Sc2SnGeO5 (P3m1)

This crystal was derived from Sc2ZnGeO5 (P3m1; itself made from Ge2Sb2Te5 by substitution) by replacing Zn by Sn.

Structure relaxed by r2SCAN+rVV10 in the program VASP. Also run on that structure: the hybrid HSE06 (VASP), revTPSS (VASP) and the hybrid B3PW91 (VASP).

Computing times, on virtual CPUs of a shared Intel Xeon server
Method | k-points | One run
r2SCAN+rVV10 (VASP) | 11×11×3 | 3.4 min on 6 CPUs
revTPSS (VASP) | 11×11×3 | 8.5 min on 4 CPUs
B3PW91 (VASP) | 6×6×1 | 3.9 min on 12 CPUs
HSE06 (VASP) | 6×6×1 | 4.1 min on 16 CPUs
One run is the wall time to compute the 9-atom cell from scratch, at fixed geometry with those k-points, plus any analysis of its bands, orbitals and charges, which differs between methods.

A machine-learned potential finds that this structure, once disturbed, distorts and gains at least 201 meV per atom. Optical values are for the mean permittivity over polarisations, from direct transitions, broadened by 0.1 eV or more, and lack excitons, local fields and phonons. They have a k-mesh of their own, which can leave them a few per cent off. For HSE06 and B3PW91 they come from the transitions of r2SCAN+rVV10, all moved by the difference between the direct gaps, which can jump by a few tenths of an eV where that gap changes its k-point or its bands. The onset of absorption is not the band gap. In tests on known crystals, it was typically 23% too low in PBEsol and 8% too low in r2SCAN, but 9% too high with the hybrid HSE06. They have a k-mesh of their own (16×16×4), which can leave them a few per cent off. In tests on known crystals, the index and extinction at 193 nm were typically 0.1 off, and at times 0.6. A method whose gap is too narrow can find absorption in a crystal that is really transparent at that wavelength. B3PW91 is Becke's global hybrid of three parameters, with PW91 correlation.

Property | r2SCAN+rVV10 | HSE06 | revTPSS | B3PW91
Band gap (eV) | 0.15 | 0.47 | 0.00 | 0.87
Formation energy (eV/atom) | −2.353 | n/a | n/a | n/a
Volume per atom (Å³) | 13.39 | n/a | n/a | n/a
Onset of strong absorption (10 per μm), in eV | n/a | 0.51 | n/a | 0.86
Reflectance at 589 nm (%) | 22.2 | 23.7 | n/a | 18.8
Refractive index at 589 nm | 2.63 | 2.63 | n/a | 2.39
Extinction coefficient at 193 nm | 1.83 | 1.66 | n/a | 1.38

The r2SCAN+rVV10 gap is so narrow that the bands may be crossed or inverted.

The crystal is trigonal (P3m1). Its primitive cell in extended XYZ format, in Å:
9
Lattice="3.2593 0 0 -1.6296 2.8226 0 0 0 13.099" pbc="T T T"
O 0 0 12.892
O 1.63 0.941 10.076
O 0 1.882 3.133
O 0 1.882 7.97
O 1.63 0.941 5.236
Sc 0 0 8.687
Sc 0 0 4.522
Sn 1.63 0.941 1.464
Ge 0 1.882 11.515

Sc has 6 O at 2.01 to 2.34 Å; Sn has 6 O at 2.51 to 2.52 Å; Ge has 6 O at 2.33 to 2.37 Å.